Computed properties of LaInGe (P-6m2)

LaInGe was derived from NdGaGe (P-6m2; itself made from NdAlSi by substitution) by replacing Nd by La, then replacing Ga by In.

Method
GPAW relaxed the cell in PBE, with GPAW's PBE PAW data sets, plane waves to 550 eV, Gaussian smearing of 0.1 eV. A copy was also relaxed with the machine-learned potential PET-OMat-S.

Computing times, on virtual CPUs of a shared server
Method | k-points | One run
PBE (GPAW) | 9×9×8 | 49 s on 2 CPUs
PET-OMat-S | n/a | under 1 s on 1 CPU
One run is the wall time to compute the 3-atom cell from scratch, at fixed geometry with those k-points, plus any analysis of its bands, orbitals and charges, which differs between methods.

A machine-learned potential finds that this structure, once disturbed, distorts and gains at least 52 meV per atom. The density of states is a broadened average over interpolated bands, and can be 20% or more from the value at the Fermi level itself. The Fermi velocity is from interpolated bands, which at times puts it 10 to 20% too low.

Structure
The crystal is hexagonal (P-6m2). Its primitive cell in extended XYZ format, in Å:
3
Lattice="4.6221 0 0 -2.3111 4.0029 0 0 0 4.2984" pbc="T T T"
In 2.311 1.334 2.149
Ge 0 2.669 2.149
La 0 0 0

Properties
Property | Method and value
Formation energy (eV/atom) | PBE gives −0.566, PET-OMat-S gives −0.560
Volume per atom (Å³) | PBE gives 26.51, PET-OMat-S gives 26.71
Bulk modulus (GPa) | PET-OMat-S gives 57
Density of states at E_F (states/eV per atom) | PBE gives 0.29
Mean Fermi velocity (10⁵ m/s) | PBE gives 4.8

It has no band gap in PBE.

Stability
At 0 K, PET-OMat-S finds it unstable, with imaginary vibration at the zone centre (down to 57i cm⁻¹).